Relaxed structures: BeCd4Se2Te3

A uniaxial stress strained BeCd4Se2Te3 along [001]. Positive strain is tensile. Indices refer to the conventional cell of the ordered crystal (Cm). The atoms and the rest of the lattice relaxed, so that the only stress is the imposed one.

BeCd4Se2Te3 (Cm), relaxed in revTPSS (VASP):
{"group": "Cm", "cell": {"a": 22.727, "b": 4.368, "c": 6.242, "beta": 105.75}, "sites": [["Be", "2a", 0.4925, 0.5, 0.0156], ["Cd", "2a", 0.0923, 0.5, 0.6126], ["Cd", "2a", 0.199, 0, 0.2113], ["Cd", "2a", 0.3115, 0.5, 0.784], ["Cd", "2a", 0.4048, 0, 0.3872], ["Se", "2a", 0.3042, 0, 0.533], ["Se", "2a", 0.4097, 0.5, 0.1401], ["Te", "2a", 0.0868, 0, 0.3235], ["Te", "2a", 0.2053, 0.5, 0.9372], ["Te", "2a", 0.4938, 0, 0.8056]]}

BeCd4Se2Te3 (Cm), -2% uniaxial strain along [001], relaxed in r2SCAN (VASP):
{"group": "Cm", "cell": {"a": 22.874, "b": 4.405, "c": 6.108, "beta": 105.32}, "sites": [["Be", "2a", 0.4923, 0.5, 0.0155], ["Cd", "2a", 0.0927, 0.5, 0.6128], ["Cd", "2a", 0.1994, 0, 0.2128], ["Cd", "2a", 0.3117, 0.5, 0.7845], ["Cd", "2a", 0.4038, 0, 0.3852], ["Se", "2a", 0.3042, 0, 0.5342], ["Se", "2a", 0.4097, 0.5, 0.1404], ["Te", "2a", 0.0869, 0, 0.3229], ["Te", "2a", 0.2054, 0.5, 0.9376], ["Te", "2a", 0.4938, 0, 0.8042]]}

BeCd4Se2Te3 (Cm), -2% uniaxial strain along [001], relaxed in PBEsol (GPAW):
{"group": "Cm", "cell": {"a": 22.599, "b": 4.358, "c": 6.034, "beta": 105.35}, "sites": [["Be", "2a", 0.4927, 0.5, 0.0131], ["Cd", "2a", 0.0928, 0.5, 0.6123], ["Cd", "2a", 0.1993, 0, 0.2125], ["Cd", "2a", 0.3114, 0.5, 0.7854], ["Cd", "2a", 0.4037, 0, 0.3852], ["Se", "2a", 0.3041, 0, 0.5348], ["Se", "2a", 0.4095, 0.5, 0.1411], ["Te", "2a", 0.0872, 0, 0.3236], ["Te", "2a", 0.2052, 0.5, 0.9381], ["Te", "2a", 0.4939, 0, 0.8039]]}

BeCd4Se2Te3 (Cm), -1% uniaxial strain along [001], relaxed in r2SCAN (VASP):
{"group": "Cm", "cell": {"a": 22.806, "b": 4.387, "c": 6.17, "beta": 105.53}, "sites": [["Be", "2a", 0.4923, 0.5, 0.0155], ["Cd", "2a", 0.0927, 0.5, 0.6127], ["Cd", "2a", 0.1994, 0, 0.2126], ["Cd", "2a", 0.3116, 0.5, 0.7845], ["Cd", "2a", 0.4039, 0, 0.3855], ["Se", "2a", 0.3042, 0, 0.5342], ["Se", "2a", 0.4096, 0.5, 0.1401], ["Te", "2a", 0.087, 0, 0.3231], ["Te", "2a", 0.2055, 0.5, 0.9379], ["Te", "2a", 0.4938, 0, 0.8039]]}

BeCd4Se2Te3 (Cm), -1% uniaxial strain along [001], relaxed in PBEsol (GPAW):
{"group": "Cm", "cell": {"a": 22.534, "b": 4.34, "c": 6.095, "beta": 105.56}, "sites": [["Be", "2a", 0.4927, 0.5, 0.0132], ["Cd", "2a", 0.0928, 0.5, 0.6121], ["Cd", "2a", 0.1993, 0, 0.2125], ["Cd", "2a", 0.3113, 0.5, 0.7854], ["Cd", "2a", 0.4038, 0, 0.3855], ["Se", "2a", 0.3041, 0, 0.5348], ["Se", "2a", 0.4095, 0.5, 0.1408], ["Te", "2a", 0.0872, 0, 0.3238], ["Te", "2a", 0.2053, 0.5, 0.9384], ["Te", "2a", 0.4939, 0, 0.8036]]}

BeCd4Se2Te3 (Cm), +1% uniaxial strain along [001], relaxed in r2SCAN (VASP):
{"group": "Cm", "cell": {"a": 22.676, "b": 4.352, "c": 6.295, "beta": 105.93}, "sites": [["Be", "2a", 0.4924, 0.5, 0.0157], ["Cd", "2a", 0.0925, 0.5, 0.6123], ["Cd", "2a", 0.1995, 0, 0.2123], ["Cd", "2a", 0.3114, 0.5, 0.7844], ["Cd", "2a", 0.4042, 0, 0.3861], ["Se", "2a", 0.3043, 0, 0.5341], ["Se", "2a", 0.4095, 0.5, 0.1395], ["Te", "2a", 0.087, 0, 0.3235], ["Te", "2a", 0.2055, 0.5, 0.9385], ["Te", "2a", 0.4938, 0, 0.8035]]}

BeCd4Se2Te3 (Cm), +1% uniaxial strain along [001], relaxed in PBEsol (GPAW):
{"group": "Cm", "cell": {"a": 22.405, "b": 4.305, "c": 6.218, "beta": 105.97}, "sites": [["Be", "2a", 0.4927, 0.5, 0.0135], ["Cd", "2a", 0.0926, 0.5, 0.6117], ["Cd", "2a", 0.1994, 0, 0.2123], ["Cd", "2a", 0.3111, 0.5, 0.7854], ["Cd", "2a", 0.4041, 0, 0.3859], ["Se", "2a", 0.3042, 0, 0.5348], ["Se", "2a", 0.4093, 0.5, 0.1402], ["Te", "2a", 0.0873, 0, 0.3242], ["Te", "2a", 0.2053, 0.5, 0.9389], ["Te", "2a", 0.4939, 0, 0.8031]]}

BeCd4Se2Te3 (Cm), +2% uniaxial strain along [001], relaxed in r2SCAN (VASP):
{"group": "Cm", "cell": {"a": 22.612, "b": 4.335, "c": 6.357, "beta": 106.13}, "sites": [["Be", "2a", 0.4924, 0.5, 0.0159], ["Cd", "2a", 0.0925, 0.5, 0.6121], ["Cd", "2a", 0.1995, 0, 0.2121], ["Cd", "2a", 0.3113, 0.5, 0.7844], ["Cd", "2a", 0.4043, 0, 0.3864], ["Se", "2a", 0.3043, 0, 0.5341], ["Se", "2a", 0.4094, 0.5, 0.1392], ["Te", "2a", 0.0871, 0, 0.3237], ["Te", "2a", 0.2055, 0.5, 0.9387], ["Te", "2a", 0.4937, 0, 0.8034]]}

BeCd4Se2Te3 (Cm), +2% uniaxial strain along [001], relaxed in PBEsol (GPAW):
{"group": "Cm", "cell": {"a": 22.341, "b": 4.288, "c": 6.28, "beta": 106.17}, "sites": [["Be", "2a", 0.4928, 0.5, 0.0136], ["Cd", "2a", 0.0925, 0.5, 0.6115], ["Cd", "2a", 0.1995, 0, 0.2122], ["Cd", "2a", 0.311, 0.5, 0.7853], ["Cd", "2a", 0.4042, 0, 0.3862], ["Se", "2a", 0.3043, 0, 0.5349], ["Se", "2a", 0.4093, 0.5, 0.1399], ["Te", "2a", 0.0873, 0, 0.3244], ["Te", "2a", 0.2052, 0.5, 0.9392], ["Te", "2a", 0.4939, 0, 0.8029]]}

BeCd4Se2Te3 (Cm), +2% uniaxial strain along [001], relaxed in revTPSS (VASP):
{"group": "Cm", "cell": {"a": 22.597, "b": 4.333, "c": 6.367, "beta": 106.15}, "sites": [["Be", "2a", 0.4926, 0.5, 0.0159], ["Cd", "2a", 0.0921, 0.5, 0.6121], ["Cd", "2a", 0.1991, 0, 0.2109], ["Cd", "2a", 0.3113, 0.5, 0.7839], ["Cd", "2a", 0.4051, 0, 0.3878], ["Se", "2a", 0.3043, 0, 0.533], ["Se", "2a", 0.4096, 0.5, 0.1395], ["Te", "2a", 0.0869, 0, 0.3238], ["Te", "2a", 0.2053, 0.5, 0.9377], ["Te", "2a", 0.4938, 0, 0.8053]]}

BeCd4Se2Te3 (Cm), +2% uniaxial strain along [001], other dimensions held, relaxed in r2SCAN (VASP):
{"group": "Cm", "cell": {"a": 22.775, "b": 4.369, "c": 6.357, "beta": 106.03}, "sites": [["Be", "2a", 0.4923, 0.5, 0.0165], ["Cd", "2a", 0.0925, 0.5, 0.6115], ["Cd", "2a", 0.1997, 0, 0.2118], ["Cd", "2a", 0.3112, 0.5, 0.7844], ["Cd", "2a", 0.4042, 0, 0.3866], ["Se", "2a", 0.3043, 0, 0.5346], ["Se", "2a", 0.4094, 0.5, 0.1392], ["Te", "2a", 0.0872, 0, 0.3237], ["Te", "2a", 0.2053, 0.5, 0.9387], ["Te", "2a", 0.4939, 0, 0.8031]]}

BeCd4Se2Te3 (Cm), +2% uniaxial strain along [001], other dimensions held, relaxed in PBEsol (GPAW):
{"group": "Cm", "cell": {"a": 22.502, "b": 4.322, "c": 6.28, "beta": 106.06}, "sites": [["Be", "2a", 0.4927, 0.5, 0.0142], ["Cd", "2a", 0.0926, 0.5, 0.6108], ["Cd", "2a", 0.1997, 0, 0.2118], ["Cd", "2a", 0.3109, 0.5, 0.7854], ["Cd", "2a", 0.4041, 0, 0.3864], ["Se", "2a", 0.3043, 0, 0.5353], ["Se", "2a", 0.4092, 0.5, 0.1399], ["Te", "2a", 0.0875, 0, 0.3243], ["Te", "2a", 0.2051, 0.5, 0.9392], ["Te", "2a", 0.494, 0, 0.8026]]}
